Relaxed structures from a DFT study of interstitial As in CaF2 (Fm-3m)

They can include metastable forms and reference structures, such as a clean host or a free molecule. Learned potentials proposed many of the starting structures, and made any amorphous part.

A periodic cell (AsCa39F78, charge -2, atomic moments summing to 0.6 μB), relaxed in r2SCAN:
118
Lattice="-8.1575 5.4383 8.1575 -8.1575 -8.1575 5.4383 8.1575 5.4383 8.1575" pbc="T T T"
F -1.386 -1.317 1.331
Ca -2.726 0.02 2.704
F -4.076 -4.077 4.061
F -4.08 -1.363 4.076
F -1.355 -1.291 4.077
F -4.038 1.344 4.081
F -1.342 1.388 4.058
F 1.37 1.44 4.072
Ca -5.441 -5.402 5.39
Ca -2.738 -2.673 5.449
Ca -5.464 0.016 5.42
Ca 0.01 0.048 5.433
Ca -2.736 2.687 5.408
Ca 2.749 2.772 5.43
F -1.39 3.937 6.648
F 1.453 4.165 6.717
F -6.818 -6.767 6.783
F -6.763 -4.077 6.772
F -4.03 -4.086 6.766
F -6.785 -1.371 6.799
F -4.076 -1.35 6.779
F -1.342 -1.357 6.799
F -4.094 1.34 6.804
F -1.383 1.305 6.781
F 1.386 1.401 6.772
F -4.14 4.011 6.801
F -6.783 4.105 6.827
F 4.11 4.072 6.798
F -6.828 1.319 6.885
Ca -8.146 -5.42 8.139
Ca -5.385 -2.743 8.14
Ca -0.006 2.722 8.074
Ca -2.735 -0.01 8.178
Ca -5.485 2.652 8.164
Ca -8.137 -0.031 8.252
Ca -2.986 5.259 8.335
F -1.439 3.795 9.402
F -9.509 -4.069 9.458
F -6.786 -4.072 9.482
F -4.032 -4.109 9.462
F -6.69 -1.445 9.458
F -4.05 -1.388 9.488
F -1.344 -1.382 9.521
F -4.1 1.303 9.539
F -1.356 1.266 9.509
F 1.377 1.293 9.492
F -9.527 1.394 9.502
F -6.81 1.4 9.506
F 1.311 3.865 9.489
F -6.833 4.142 9.493
F 4.077 4.082 9.512
F -9.575 -1.39 9.576
F -4.269 3.926 9.603
F 1.952 6.158 10.268
F -2.459 5.686 10.601
Ca -2.717 -2.749 10.844
Ca -8.161 2.828 10.793
Ca -8.164 -2.704 10.874
Ca -10.812 0.038 10.907
Ca 0.008 0.005 10.856
Ca -2.725 2.723 10.897
Ca 2.709 2.742 10.852
Ca -0.074 5.337 10.872
Ca -5.398 5.493 10.914
Ca -5.521 0.034 10.99
F -7.834 -0.364 11.336
F -4.03 -1.434 12.13
F -6.617 1.829 12.096
F -12.146 -1.394 12.208
F -1.33 -1.359 12.214
F -1.323 1.339 12.223
F -4.013 1.397 12.247
F 1.363 1.374 12.212
F -9.57 1.553 12.18
F -6.802 4.266 12.24
F -1.333 3.989 12.315
F -4.069 4.111 12.29
F 1.355 4.071 12.257
F -4.088 6.862 12.289
F -1.203 6.869 12.325
F 1.437 6.963 12.482
F -5.908 -0.38 13.343
Ca -7.925 0.622 13.425
Ca -2.741 -0.009 13.547
Ca -2.652 5.489 13.528
Ca 0.007 -2.675 13.585
As -8.685 -1.843 13.637
Ca 0.019 2.71 13.619
Ca -5.32 2.804 13.645
Ca -5.507 -2.63 13.705
Ca 0.027 8.204 13.658
F -12.403 -1.292 14.869
F -3.897 -1.32 14.946
F -1.31 -1.341 14.939
F -1.344 1.366 14.928
F -9.475 1.414 14.951
F -4.02 1.406 14.972
F -6.776 4.142 14.956
F -4.011 4.14 14.981
F -1.325 4.092 15
F -4.062 6.809 14.955
F -1.355 6.804 14.997
F -1.348 9.542 14.966
F -6.704 1.525 15.071
Ca -10.802 -0.154 16.242
Ca -5.408 -0.033 16.295
Ca -2.701 2.727 16.314
Ca -5.408 5.464 16.314
Ca -2.731 8.174 16.301
Ca -8.151 2.751 16.364
F -9.504 1.344 17.655
F -6.786 1.417 17.704
F -4.066 1.365 17.678
F -6.77 4.084 17.677
F -4.066 4.104 17.68
F -4.053 6.802 17.693
Ca -5.41 2.721 19.021
F -6.754 4.09 20.372

A periodic cell (AsCa39F78, atomic moments summing to 0.5 μB), relaxed in r2SCAN:
118
Lattice="-8.1575 5.4383 8.1575 -8.1575 -8.1575 5.4383 8.1575 5.4383 8.1575" pbc="T T T"
Ca -0.002 0.001 0.008
F -1.404 -1.417 1.36
Ca -2.768 -0.016 2.697
F -4.202 -1.174 4.027
F -1.41 -1.415 4.079
F -1.382 1.3 4.061
F 1.337 1.338 4.07
F -4.095 1.401 4.085
F -4.592 -3.558 4.583
Ca -0.024 -0.018 5.424
Ca -2.729 2.699 5.432
Ca 2.722 2.709 5.397
Ca -5.441 -5.46 5.489
Ca -2.695 -2.708 5.503
Ca -5.449 0.07 5.479
F -6.813 -6.814 6.803
F -6.809 -4.095 6.777
F -6.778 -1.371 6.823
F -1.351 -1.354 6.816
F -4.064 -1.34 6.787
F -1.38 1.336 6.781
F 1.326 1.343 6.762
F -6.803 1.395 6.806
F -4.085 1.371 6.827
F -1.364 4.027 6.779
F 1.406 4.035 6.786
F -6.788 4.111 6.824
F -4.069 4.07 6.821
F 4.089 4.114 6.774
F -4.036 -4.116 6.903
Ca -8.173 -5.48 8.148
Ca -5.413 -2.723 8.14
Ca -8.099 -0.012 8.133
Ca -0.043 2.715 8.119
Ca -2.71 0.009 8.171
Ca -5.442 2.734 8.181
Ca -2.723 5.389 8.219
F -9.286 -1.611 9.368
F 1.366 1.486 9.445
F 3.955 4.131 9.445
F 1.151 4.288 9.418
F -9.498 -4.173 9.526
F -6.768 -4.125 9.464
F -4.07 -4.062 9.55
F -6.719 -1.383 9.534
F -4.044 -1.355 9.502
F -1.327 -1.335 9.521
F -6.727 1.357 9.514
F -4.05 1.366 9.519
F -1.353 1.378 9.518
F -6.84 4.067 9.538
F -4.114 4.067 9.547
F -1.413 4.077 9.549
F -9.31 1.191 9.632
Ca -8.032 -2.846 10.861
Ca -2.703 -2.689 10.871
Ca -10.425 -0.5 10.858
Ca -5.418 0.011 10.863
Ca 0.012 0.047 10.867
Ca -8.176 2.673 10.902
Ca -2.744 2.717 10.903
Ca 2.284 3.183 10.923
Ca -5.463 5.42 10.89
Ca -0.126 5.564 10.908
F -6.756 -1.345 12.212
F -4.048 -1.34 12.219
F -1.322 -1.342 12.231
F -4.109 1.363 12.247
F -1.423 1.372 12.25
F 1.176 1.498 12.168
F -6.834 4.06 12.246
F -1.443 4.11 12.236
F -4.096 6.788 12.208
F 1.332 6.891 12.241
F -12.113 -1.388 12.318
F -9.536 1.231 12.338
F -6.81 1.346 12.252
F -4.119 4.084 12.261
F -1.4 6.851 12.303
F -9.297 -1.583 12.371
F 1.132 4.316 12.392
Ca -5.444 -2.658 13.554
Ca -2.722 -0.008 13.584
Ca -5.453 2.718 13.596
Ca -0.065 2.737 13.637
Ca -2.753 5.451 13.629
Ca 0.008 8.201 13.619
Ca -8.123 0.009 13.656
F -4.138 6.854 14.844
F -1.377 -1.39 14.943
F -4.094 -1.334 14.949
F -4.081 1.356 14.94
F -1.387 4.098 14.943
F -12.261 -1.383 14.982
F -9.571 -1.311 14.988
F -6.803 -1.306 14.989
F -1.359 1.325 14.96
F -9.49 1.383 15.012
F -6.784 1.389 14.987
F -6.81 4.079 14.951
F -4.1 4.065 14.977
F -1.354 6.824 14.995
F -1.353 9.544 14.959
Ca -5.436 0.024 16.337
Ca -8.14 2.742 16.345
Ca -2.717 2.653 16.285
Ca -5.464 5.429 16.264
Ca -2.73 8.2 16.263
Ca -10.892 0.019 16.359
F -3.498 6.231 17.095
F -4.071 1.318 17.684
F -9.505 1.386 17.698
F -6.784 1.422 17.708
F -3.96 3.888 17.744
F -6.751 4.138 17.686
As -4.043 6.802 18.987
Ca -5.399 2.737 19.07
F -6.758 4.13 20.404

A periodic cell (AsCa39F78, charge +2, atomic moments summing to 0.6 μB), relaxed in r2SCAN:
118
Lattice="-8.1575 5.4383 8.1575 -8.1575 -8.1575 5.4383 8.1575 5.4383 8.1575" pbc="T T T"
F -1.463 -1.282 1.287
Ca -2.725 0.25 2.717
F -4 -4.018 4.022
F -4.001 -1.423 4.018
F 1.365 1.339 4.076
F -4.094 1.378 4.093
F -1.342 1.412 4.088
F -1.465 -1.282 4.16
Ca -5.443 -5.437 5.435
Ca -5.444 -0.007 5.44
Ca 2.696 2.723 5.429
Ca -2.704 2.754 5.444
Ca -0.033 0.048 5.488
Ca -2.726 -2.716 5.692
F -6.784 -6.817 6.788
F -6.789 -4.085 6.79
F -4.098 -4.09 6.823
F -6.807 -1.371 6.795
F -4.102 -1.339 6.821
F -6.784 1.347 6.819
F -4.06 1.357 6.778
F -1.372 1.375 6.809
F 1.354 1.373 6.808
F -6.795 4.075 6.822
F -4.063 4.09 6.79
F -1.353 4.076 6.809
F 1.37 4.083 6.811
F 4.06 4.092 6.783
F -1.347 -1.342 6.857
Ca -8.191 -0.048 8.116
Ca -5.369 2.715 8.063
Ca -8.132 -5.416 8.15
Ca -5.464 -2.722 8.171
Ca -2.713 0.026 8.181
Ca -0.012 2.728 8.162
Ca -2.711 5.415 8.187
Ca 2.714 5.438 8.168
F -9.623 1.283 9.442
F -9.501 -4.079 9.519
F -6.793 -4.079 9.521
F -4.081 -4.078 9.52
F -9.498 -1.413 9.516
F -4.065 -1.372 9.507
F -1.355 -1.352 9.522
F -6.793 -1.339 9.524
F -6.83 1.333 9.496
F -4.123 1.354 9.515
F -1.373 1.37 9.525
F 1.364 1.356 9.509
F -6.827 4.103 9.492
F -4.122 4.083 9.517
F -1.371 4.072 9.531
F 1.362 4.087 9.519
F 4.159 4.016 9.579
Ca -2.705 -2.717 10.845
Ca -8.132 -2.743 10.89
Ca -10.882 -0.252 10.885
Ca -5.368 -0.098 10.885
Ca -0.012 0.001 10.87
Ca -10.496 2.718 10.88
As -7.275 2.719 10.88
Ca -2.739 2.718 10.879
Ca 2.587 2.718 10.879
Ca -0.013 5.437 10.89
Ca -5.368 5.534 10.876
F -4.057 -1.383 12.242
F -1.371 -1.349 12.225
F -4.122 1.355 12.245
F -1.372 1.365 12.227
F 1.363 1.352 12.242
F -4.124 4.082 12.244
F -1.375 4.067 12.235
F 1.363 4.081 12.246
F -1.355 6.79 12.239
F 1.368 6.787 12.245
F -12.258 -1.384 12.262
F -9.503 -1.415 12.258
F -6.786 -1.341 12.254
F -9.621 1.282 12.318
F -6.828 1.331 12.266
F -6.83 4.105 12.268
F -4.065 6.809 12.251
Ca -0.033 -2.673 13.55
Ca -8.191 -0.047 13.649
Ca -2.713 0.022 13.574
Ca -0.012 2.71 13.598
Ca -2.713 5.413 13.577
Ca 0.024 8.147 13.576
Ca -5.37 2.721 13.697
F -4.103 -1.336 14.94
F -1.345 -1.306 14.939
F -6.793 1.362 14.942
F -6.787 4.091 14.94
F -1.37 4.063 14.949
F -4.1 6.777 14.934
F -1.346 6.78 14.907
F -1.341 9.523 14.905
F -9.531 -1.369 14.977
F -6.806 -1.367 14.972
F -12.215 -1.337 14.955
F -4.063 1.348 14.971
F -9.499 1.354 15.011
F -1.354 1.36 14.952
F -4.059 4.08 14.981
Ca -2.726 8.155 16.067
Ca -5.462 0.012 16.323
Ca -8.133 2.73 16.343
Ca -2.704 2.684 16.316
Ca -5.442 5.444 16.318
Ca -10.863 -0.003 16.354
F -9.503 1.359 17.678
F -6.794 1.359 17.677
F -4.082 1.36 17.68
F -6.788 4.088 17.674
F -4.094 4.058 17.664
F -4.002 6.859 17.741
Ca -5.462 2.707 19.034
F -6.804 4.087 20.382

A periodic cell (AsCa39F78, charge +4, atomic moments summing to 0.9 μB), relaxed in r2SCAN:
118
Lattice="-8.1575 5.4383 8.1575 -8.1575 -8.1575 5.4383 8.1575 5.4383 8.1575" pbc="T T T"
Ca -2.551 -2.677 2.68
Ca -2.779 0.346 2.823
F -4.14 -1.437 3.898
F -1.623 -1.255 4.142
F 1.39 1.25 4.075
F -1.335 1.445 4.126
F -4.134 1.422 4.159
Ca 2.682 2.73 5.414
Ca -5.423 -5.484 5.469
Ca -5.494 0.009 5.467
Ca -0.07 0.091 5.521
Ca -2.692 2.808 5.469
Ca -2.753 -2.632 5.726
F -6.756 -6.985 6.779
F -6.782 -4.159 6.807
F -4.098 -4.06 6.803
F -6.826 -1.401 6.806
F -4.13 -1.3 6.813
F -4.038 1.364 6.78
F -1.376 1.424 6.832
F 1.33 1.409 6.804
F -4.046 4.13 6.783
F 4.044 4.061 6.754
F -1.332 4.161 6.804
F 1.378 4.152 6.813
F -1.346 -1.307 6.863
F -6.772 1.341 6.92
F -6.779 4.074 6.948
Ca -5.279 2.729 8.041
Ca -8.227 -0.089 8.092
Ca -8.116 -5.454 8.167
Ca -5.466 -2.735 8.173
Ca -2.713 0.047 8.193
Ca -0.012 2.773 8.157
F -9.793 1.283 9.425
F 4.681 4.195 9.416
F -9.475 -4.072 9.525
F -6.801 -4.081 9.523
F -4.072 -4.079 9.505
F -9.488 -1.422 9.506
F -4.034 -1.389 9.492
F -1.35 -1.362 9.509
F -6.764 -1.279 9.525
F -4.208 1.364 9.523
F -1.413 1.383 9.531
F 1.289 1.36 9.512
F -4.016 4.128 9.484
F -1.312 4.096 9.538
F 1.478 4.109 9.52
F -7.174 1.411 9.649
F 4.007 1.573 9.592
F -8.862 3.805 9.764
F -6.376 3.615 10.003
Ca -2.694 -2.738 10.839
Ca -10.904 -0.287 10.811
Ca -8.11 -2.703 10.887
Ca -5.274 -0.132 10.877
Ca -0.032 -0.01 10.853
As -7.615 2.684 10.919
Ca -2.722 2.717 10.879
Ca 2.451 2.691 10.92
Ca -0.011 5.445 10.917
Ca -5.262 5.562 10.884
F -6.512 1.655 11.933
F -9.04 1.591 12.019
F -12.253 -1.37 12.241
F -4.015 -1.409 12.244
F -1.36 -1.363 12.22
F -1.334 1.348 12.234
F -11.823 1.378 12.219
F -7.17 3.932 12.215
F -1.406 4.048 12.237
F -4.203 4.07 12.241
F -1.344 6.801 12.246
F -9.482 -1.258 12.252
F -6.749 -1.212 12.272
F -4.045 1.322 12.275
F 1.419 1.307 12.283
F 1.297 4.07 12.278
F -4.027 6.83 12.253
F 1.359 6.801 12.283
Ca -0.02 -2.644 13.496
Ca -10.824 -2.698 13.613
Ca -5.396 -2.686 13.591
Ca -2.688 -0.005 13.593
Ca -0.024 2.667 13.625
Ca -2.71 5.389 13.561
Ca 0.033 8.145 13.604
Ca -8.147 -0.071 13.701
Ca -5.288 2.72 13.737
F -9.501 1.376 14.899
F -6.78 1.37 14.862
F -1.38 4.019 14.938
F -6.779 4.105 14.87
F -4.14 6.726 14.896
F -1.334 6.741 14.886
F -6.793 -1.367 14.994
F -1.336 -1.45 14.958
F -12.173 -1.305 14.956
F -9.497 -1.346 14.984
F -4.116 -1.304 14.974
F -4.048 1.333 14.992
F -1.342 1.283 14.974
F -4.045 4.083 14.996
F -1.346 9.501 15
Ca -2.777 8.062 15.976
Ca -5.468 0.033 16.348
Ca -8.129 2.739 16.32
Ca -2.696 2.66 16.314
Ca -5.491 5.451 16.3
Ca -10.84 0.021 16.351
F -6.804 4.084 17.646
F -4.119 4.084 17.633
F -9.477 1.362 17.677
F -6.805 1.368 17.694
F -4.078 1.382 17.687
Ca -5.461 2.717 19.024
F -6.802 4.084 20.372

A periodic cell (AsCa39F78, charge -1), relaxed in r2SCAN:
118
Lattice="-8.1575 5.4383 8.1575 -8.1575 -8.1575 5.4383 8.1575 5.4383 8.1575" pbc="T T T"
F -1.403 -1.33 1.323
Ca -2.738 0.001 2.71
F -4.068 -4.103 4.082
F -4.091 -1.38 4.077
F -1.364 -1.306 4.077
F -4.107 1.326 4.076
F -1.373 1.363 4.059
F 1.354 1.412 4.072
Ca -5.439 -5.452 5.417
Ca -2.742 -2.688 5.439
Ca -5.487 -0.012 5.432
Ca -0.008 0.046 5.447
Ca -2.78 2.637 5.395
Ca 2.728 2.747 5.434
F -1.477 3.913 6.67
F 1.405 4.196 6.726
F -6.823 -6.797 6.777
F -6.779 -4.094 6.772
F -4.051 -4.099 6.777
F -6.814 -1.384 6.794
F -4.09 -1.376 6.784
F -1.355 -1.363 6.802
F -4.118 1.309 6.807
F -1.403 1.308 6.791
F 1.35 1.434 6.788
F -4.2 3.961 6.765
F -6.832 4.072 6.821
F 4.066 4.067 6.804
F -6.843 1.314 6.867
Ca -8.168 -5.457 8.114
Ca -5.425 -2.735 8.139
Ca -0.037 2.745 8.115
Ca -8.168 -0.04 8.213
Ca -2.752 -0.022 8.175
Ca -5.513 2.633 8.178
Ca -2.953 5.202 8.169
F -9.549 -4.123 9.444
F -6.806 -4.111 9.465
F -4.077 -4.1 9.486
F -6.761 -1.449 9.468
F -4.09 -1.384 9.503
F -1.374 -1.365 9.538
F -6.857 1.328 9.512
F -4.123 1.306 9.539
F -1.374 1.294 9.505
F 1.349 1.318 9.501
F -9.55 1.36 9.512
F -1.45 3.887 9.485
F 1.319 3.929 9.491
F -6.827 4.114 9.485
F 4.048 4.089 9.518
F -9.562 -1.401 9.603
F -4.203 3.974 9.579
F -1.747 6.339 9.805
F 1.785 6.361 10.098
Ca -8.205 -2.846 10.795
Ca -8.184 2.831 10.77
Ca -2.739 -2.748 10.864
Ca -10.835 0.004 10.947
Ca -0.003 0.009 10.871
Ca -2.725 2.669 10.88
Ca 2.704 2.715 10.857
Ca 0.004 5.352 10.884
Ca -5.47 5.466 10.894
Ca -5.502 0.002 10.995
F -7.721 -0.764 11.654
F -6.588 1.807 12
F -4.054 -1.443 12.148
F -12.223 -1.433 12.208
F -1.359 -1.357 12.216
F -1.331 1.346 12.226
F 1.369 1.346 12.227
F -3.998 1.395 12.24
F -9.512 1.546 12.161
F 1.353 4.039 12.243
F -4.042 4.132 12.238
F -4.075 6.813 12.226
F -1.37 4.049 12.261
F -6.816 4.23 12.259
F -1.349 6.819 12.28
F 1.318 6.829 12.429
As -8.812 -1.555 13.383
F -5.84 -0.263 13.401
Ca -7.84 0.806 13.505
Ca -0.02 -2.696 13.563
Ca -2.758 -0.016 13.571
Ca -0.001 2.7 13.601
Ca -5.297 2.816 13.609
Ca -2.686 5.475 13.595
Ca -0.019 8.156 13.634
Ca -5.497 -2.593 13.681
F -12.357 -1.388 14.918
F -1.323 -1.364 14.934
F -1.347 1.355 14.928
F -4.093 6.806 14.947
F -3.915 -1.336 14.975
F -9.47 1.434 14.988
F -4.008 1.416 14.962
F -4.036 4.136 14.981
F -1.352 4.072 14.988
F -6.79 4.171 14.954
F -1.381 6.791 14.996
F -1.384 9.519 14.958
F -6.644 1.629 15.149
Ca -10.869 -0.023 16.282
Ca -5.401 0.004 16.283
Ca -2.721 2.72 16.321
Ca -5.437 5.468 16.324
Ca -2.76 8.168 16.31
Ca -8.166 2.781 16.399
F -9.533 1.353 17.67
F -6.823 1.361 17.718
F -4.084 1.358 17.68
F -6.788 4.086 17.689
F -4.08 4.091 17.683
F -4.07 6.791 17.702
Ca -5.46 2.696 19.015
F -6.791 4.072 20.375

A periodic cell (AsCa39F78, charge -1), relaxed in r2SCAN:
118
Lattice="-8.1575 5.4383 8.1575 -8.1575 -8.1575 5.4383 8.1575 5.4383 8.1575" pbc="T T T"
Ca -0.003 0 0.004
F -1.363 -1.386 1.364
Ca -2.753 -0.008 2.689
F -4.177 -1.138 4.031
F -1.377 -1.385 4.075
F -1.365 1.313 4.058
F 1.346 1.348 4.07
F -4.098 1.406 4.074
F -4.673 -3.49 4.48
Ca -5.442 -5.418 5.373
Ca -2.738 -2.721 5.372
Ca -0.005 -0.011 5.445
Ca -2.726 2.69 5.418
Ca 2.721 2.711 5.426
Ca -5.445 0.062 5.463
F -6.801 -6.8 6.781
F -6.801 -4.088 6.771
F -4.037 -4.118 6.833
F -6.779 -1.37 6.806
F -4.07 -1.356 6.768
F -1.367 -1.368 6.786
F -1.382 1.335 6.779
F -6.796 1.395 6.797
F -4.086 1.361 6.815
F 1.331 1.362 6.783
F -1.375 4.033 6.766
F -6.794 4.093 6.829
F -4.068 4.055 6.816
F 1.389 4.051 6.79
F 4.078 4.114 6.786
Ca -8.154 -5.475 8.134
Ca -5.405 -2.733 8.112
Ca -8.094 -0.011 8.121
Ca -2.719 -0.011 8.147
Ca -0.067 2.724 8.113
Ca -5.429 2.732 8.173
Ca -2.722 5.394 8.214
F -9.268 -1.618 9.362
F 3.962 4.242 9.446
F 1.164 4.271 9.434
F -9.488 -4.171 9.517
F -6.76 -4.122 9.465
F -4.077 -4.066 9.528
F -6.705 -1.384 9.517
F -4.044 -1.367 9.499
F -1.349 -1.347 9.511
F -6.674 1.366 9.509
F -4.048 1.362 9.513
F -1.413 1.369 9.51
F 1.21 1.483 9.454
F -6.817 4.077 9.537
F -4.112 4.074 9.546
F -1.41 4.077 9.549
F -9.182 1.19 9.641
Ca -10.407 -0.466 10.846
Ca -8.029 -2.838 10.854
Ca -2.709 -2.718 10.882
Ca -5.411 0.014 10.858
Ca -0.004 0.035 10.851
Ca -8.164 2.688 10.917
Ca -2.754 2.726 10.9
Ca 2.321 3.099 10.909
Ca -5.454 5.447 10.882
Ca -0.12 5.552 10.909
F -6.746 -1.339 12.208
F -4.05 -1.337 12.213
F -1.343 -1.344 12.227
F -4.112 1.377 12.244
F -1.452 1.379 12.241
F 1.116 1.455 12.192
F -1.442 4.118 12.242
F -4.092 6.803 12.223
F 1.324 6.88 12.243
F -12.103 -1.415 12.324
F -9.462 1.228 12.35
F -6.778 1.36 12.258
F -6.814 4.08 12.254
F -4.113 4.103 12.261
F -1.405 6.851 12.293
F -9.288 -1.581 12.376
F 1.152 4.285 12.36
Ca -5.45 -2.649 13.556
Ca -2.73 0.004 13.581
Ca -5.448 2.748 13.615
Ca -0.064 2.734 13.628
Ca -0.014 8.203 13.627
Ca -8.105 0.009 13.658
Ca -2.763 5.476 13.667
F -1.37 -1.371 14.931
F -4.092 -1.286 14.943
F -4.079 1.375 14.935
F -1.378 4.094 14.933
F -4.153 6.879 14.894
F -12.258 -1.368 14.974
F -9.561 -1.319 14.989
F -6.799 -1.311 14.992
F -1.355 1.329 14.952
F -9.498 1.377 14.995
F -6.786 1.395 14.985
F -6.8 4.102 14.982
F -4.104 4.078 14.983
F -1.343 6.835 14.992
F -1.369 9.536 14.982
Ca -10.896 0.028 16.332
Ca -5.439 0.034 16.337
Ca -8.15 2.745 16.329
Ca -2.714 2.664 16.281
Ca -5.407 5.463 16.405
Ca -2.747 8.154 16.382
F -3.233 5.991 16.967
F -4.069 1.286 17.678
F -9.513 1.383 17.694
F -6.797 1.408 17.707
F -6.778 4.109 17.692
F -3.959 3.798 17.751
As -4.01 6.777 18.784
Ca -5.409 2.736 19.073
F -6.789 4.097 20.396

A periodic cell (AsCa39F78, charge -1), relaxed in r2SCAN:
118
Lattice="-8.1575 5.4383 8.1575 -8.1575 -8.1575 5.4383 8.1575 5.4383 8.1575" pbc="T T T"
F -1.342 -1.368 1.34
Ca -2.696 0.002 2.702
F -4.068 1.37 4.033
F -4.114 -4.073 4.082
F -1.336 -1.364 4.052
F -4.051 -1.34 4.068
F -1.358 1.341 4.083
F 1.358 1.302 4.074
Ca -5.443 -5.441 5.433
Ca -2.725 -2.692 5.432
Ca -5.423 0.022 5.415
Ca -0.002 -0.029 5.433
Ca -2.761 2.679 5.449
Ca 2.726 2.686 5.426
F -6.805 1.382 6.734
F -6.795 -6.817 6.799
F -6.798 -4.105 6.791
F -4.08 -4.06 6.776
F -6.768 -1.338 6.76
F -4.071 -1.35 6.778
F -1.362 -1.344 6.804
F -4.113 1.334 6.755
F -1.358 1.341 6.797
F 1.37 1.316 6.785
F -1.411 4.024 6.793
F 1.366 3.982 6.763
F 4.084 3.966 6.797
F -6.796 4.094 6.803
F -4.094 4.084 6.811
Ca -8.173 -5.474 8.134
Ca -5.449 -2.763 8.095
Ca -8.184 -0.002 8.096
Ca 0.055 2.696 8.125
Ca -2.726 0.029 8.206
Ca -5.422 2.723 8.201
Ca 2.728 5.376 8.199
F -3.603 1.85 9.214
F -7.032 -1.612 9.356
F -4.215 -1.381 9.43
F -6.794 1.222 9.36
F -1.179 4.251 9.398
F -6.818 -4.173 9.511
F -9.562 -4.141 9.495
F -4.098 -4.057 9.505
F -9.572 -1.364 9.536
F -1.386 -1.333 9.516
F -9.516 1.341 9.495
F -1.169 1.422 9.534
F 1.438 1.36 9.514
F -6.789 4.067 9.513
F 1.402 4.064 9.536
F 4.115 4.062 9.527
F -4.007 4.273 9.551
Ca -8.135 2.668 10.833
Ca -2.363 3.045 10.828
Ca -8.286 -2.861 10.87
Ca -2.743 -2.704 10.85
Ca -5.895 -0.532 10.893
Ca -10.896 0.017 10.879
Ca 0 0.028 10.897
Ca 2.747 2.716 10.884
Ca -5.414 5.421 10.9
Ca 0.097 5.539 10.876
As -4.255 1.338 11.327
F -7.221 1.023 11.971
F -4.187 -1.653 12.173
F -12.276 -1.35 12.227
F -9.589 -1.364 12.211
F -1.379 -1.342 12.231
F 1.403 1.374 12.243
F 1.414 4.104 12.215
F -4.057 6.869 12.232
F -1.324 6.872 12.229
F 1.407 6.861 12.221
F -9.664 1.384 12.253
F -1.207 1.47 12.264
F -6.799 4.008 12.255
F -1.197 4.247 12.292
F -3.97 4.281 12.301
F -7.042 -1.67 12.39
F -5.04 0.512 13.074
Ca -2.772 0.02 13.515
Ca -10.895 -2.67 13.573
Ca -0.005 -2.713 13.589
Ca -8.213 -0.009 13.624
Ca 0.049 2.735 13.62
Ca -5.381 2.756 13.595
Ca -2.682 5.514 13.623
Ca 0.026 8.202 13.582
F -4.049 -1.377 14.946
F -1.36 -1.361 14.93
F -6.834 1.417 14.924
F -1.352 4.085 14.949
F -1.357 9.543 14.937
F -12.24 -1.282 14.953
F -9.537 -1.321 14.981
F -6.766 -1.321 14.97
F -9.534 1.392 14.969
F -3.99 1.447 15.045
F -1.333 1.361 14.953
F -6.783 4.089 14.961
F -4.052 4.109 14.979
F -4.07 6.776 14.97
F -1.34 6.844 14.95
Ca -5.397 0.057 16.244
Ca -10.88 0.037 16.317
Ca -8.161 2.75 16.307
Ca -2.7 2.738 16.327
Ca -5.426 5.43 16.323
Ca -2.706 8.16 16.311
F -6.79 1.389 17.645
F -9.515 1.4 17.669
F -4.084 1.366 17.712
F -6.818 4.09 17.687
F -4.103 4.077 17.684
F -4.053 6.801 17.67
Ca -5.448 2.72 19.034
F -6.815 4.084 20.397

A periodic cell (AsCa20F40, charge +3), relaxed in r2SCAN:
61
Lattice="-2.7192 5.4383 8.1575 8.1575 5.4383 2.7192 -8.1575 5.4383 -2.7192" pbc="T T T"
F -6.772 6.812 -1.335
Ca -2.662 2.704 -0.053
Ca -5.389 5.451 -0.054
Ca -2.663 8.188 -0.049
Ca 0.115 5.447 0.069
Ca 0.016 10.877 0.228
F -4.005 4.091 1.269
F -1.271 4.051 1.311
F -4.008 6.802 1.275
F -1.267 6.834 1.314
F -4.07 9.498 1.339
F -6.723 6.887 1.351
F -1.367 9.514 1.367
F 1.395 9.515 1.391
F 1.427 4.074 1.488
F 1.438 6.815 1.462
Ca -2.626 5.444 2.433
Ca -0.008 2.683 2.7
Ca 2.863 5.454 2.66
Ca -5.271 8.058 2.714
Ca 0.004 8.196 2.715
Ca -2.734 10.882 2.693
F -1.387 6.843 4.045
F -6.84 9.667 3.966
F -1.315 4.074 4.061
F -3.946 6.728 4.091
F 4.075 6.823 4.055
F 6.782 6.807 4.078
F -9.566 9.493 4.111
F -4.112 9.523 4.088
F 1.441 9.492 4.071
F -1.312 9.574 4.066
F -4.087 12.232 4.087
F -1.307 12.198 4.059
F 1.324 6.677 4.225
F 1.449 4.296 4.29
Ca -2.475 5.445 5.427
Ca 2.895 8.27 5.417
Ca -2.646 8.417 5.45
Ca 0.101 10.887 5.411
Ca -2.647 13.347 5.448
As 0.533 5.452 5.452
Ca -5.325 10.882 5.549
F 1.446 6.605 6.595
F -3.951 6.755 6.703
F -6.743 9.514 6.71
F -6.749 12.259 6.689
F -1.349 6.828 6.814
F 1.433 9.425 6.78
F -4.005 9.547 6.835
F -1.262 9.564 6.84
F 4.258 9.582 6.805
F -4.009 12.221 6.835
F -1.263 12.203 6.833
F 1.428 12.307 6.778
Ca 2.602 10.87 8.116
Ca -0.012 8.186 8.203
Ca -0.005 13.594 8.194
F 4.171 9.58 9.418
F 1.407 9.521 9.494
F 1.425 12.248 9.485
